Crystal record: Cs2FePtC6N6 (Fm-3m)

Cs2FePtC6N6 was modelled from Cs2FeNiC6N6 (Fm-3m) by replacing Ni by Pt.

Method
The geometry is from r2SCAN (VASP, 520 eV cutoff) under symmetry constraints. Values from the hybrid HSE06 (VASP) follow a separate relaxation.

Computing times, on virtual CPUs of a shared Intel Xeon server
Method | k-points | One run
r2SCAN (VASP) | 4×4×4 | 3.3 min on 12 CPUs
SCAN+rVV10 (VASP) | 4×4×4 | 14 min on 4 CPUs
mBJ (VASP) | 4×4×4 | 41 min on 2 CPUs
HSE06 (VASP) | 2×2×2 | 8.2 min on 12 CPUs
HSEsol (VASP) | 2×2×2 | 14 min on 6 CPUs
One run is the wall time to compute the 16-atom cell from scratch, at fixed geometry with those k-points, plus any analysis of its bands, orbitals and charges, which differs between methods. Semilocal runs correct the energies, forces and stresses of HSE06 (VASP) and HSEsol (VASP) for a coarse k-mesh, and a single run's time leaves them out.

A machine-learned potential finds that this structure, once disturbed, distorts and gains at least 115 meV per atom. Spin-orbit coupling is left out of the properties listed below, though the crystal holds Pt. The formation energy's elemental references include diamond-cubic C. The HSE06 k-mesh is coarse, which can put its gap about 0.05 eV off. The spins were started parallel, and another order may lie lower.

Properties
Property | Method and value
Band gap (eV) | r2SCAN gives 1.78, HSE06 gives 3.41
Formation energy (eV/atom) | r2SCAN gives −0.041, HSE06 gives 0.052
Spin moment per atom (μB) | r2SCAN gives 0.13, HSE06 gives 0.12
Volume per atom (Å³) | r2SCAN gives 18.17, HSE06 gives 18.39

In r2SCAN the valence edge is mainly Pt d; the conduction edge is mainly Pt d. LDA in the program GPAW disagrees on the band gap, giving 0.69 eV. Local-orbital AM05 in the program SIESTA disagrees on the band gap, giving 0.77 eV. r2SCAN in the program GPAW has no result, as it failed a test of convergence.

Stability
At 0 K, the machine-learned potential PET-OMat-S finds it unstable against strain.

Structure
The crystal is cubic (Fm-3m). Its primitive cell in extended XYZ format, in Å:
16
Lattice="0 5.2577 5.2577 5.2577 0 5.2577 5.2577 5.2577 0" pbc="T T T"
C 3.377 5.258 5.258
C 7.138 5.258 5.258
C 5.258 3.377 5.258
C 5.258 7.138 5.258
C 5.258 5.258 3.377
C 5.258 5.258 7.138
N 2.204 5.258 5.258
N 8.312 5.258 5.258
N 5.258 2.204 5.258
N 5.258 8.312 5.258
N 5.258 5.258 2.204
N 5.258 5.258 8.312
Fe 5.258 5.258 5.258
Pt 0 0 0
Cs 2.629 2.629 2.629
Cs 7.887 7.887 7.887